Computed properties of Cr2ReMoO12 (Pm)

Cr2ReMoO12 was modelled from WMoO6 (P21/m; itself made from MoO3 by substitution) by replacing W by Cr, then replacing 50% of the Mo by Re in an ordered pattern.

We optimised the atoms and lattice with plane-wave rev-vdW-DF2 in VASP, keeping the symmetry.

Computing times, on virtual CPUs of a shared server
Method | k-points | One run
rev-vdW-DF2 (VASP) | 8×9×2 | 3.3 min on 8 CPUs
r2SCAN+rVV10 (VASP) | 8×9×2 | 7.4 min on 6 CPUs
One run is the wall time to compute the 16-atom cell from scratch, at fixed geometry with those k-points, plus any analysis of its bands, orbitals and charges, which differs between methods.

The density of states is a broadened average over interpolated bands, and can be 20% or more from the value at the Fermi level itself. The orbitals' densities at the program's own Fermi level add up to more than the rev-vdW-DF2 density of states. Two such values in three are over 10% too low, and some by half. The properties listed below are for a state with no moment on Cr.

The crystal is monoclinic (Pm). Its primitive cell in extended XYZ format, in Å:
16
Lattice="3.8162 0 0.0415 0 3.631 0 0.1038 0 13.7856" pbc="T T T"
O 1.93 2.723 10.116
O 1.985 0.908 3.728
O 3.857 0.908 10.971
O 0.072 2.723 2.784
O 1.97 2.723 6.104
O 1.951 0.908 7.897
O 0.015 0.908 0.775
O 3.908 2.723 12.976
O 3.857 2.723 8.286
O 1.971 0.908 12.67
O 0.062 0.908 5.641
O 1.952 2.723 1.085
Re 1.948 2.723 8.42
Mo 1.961 0.908 5.401
Cr 3.565 0.908 12.54
Cr 0.357 2.723 1.223

Property | rev-vdW-DF2
Formation energy (eV/atom) | −1.725
Volume per atom (Å³) | 11.94
Density of states within 0.4 eV of E_F (states/eV per atom) | 0.15

It has no band gap in rev-vdW-DF2, and the states at the Fermi level are mainly Cr d, O p and Re d.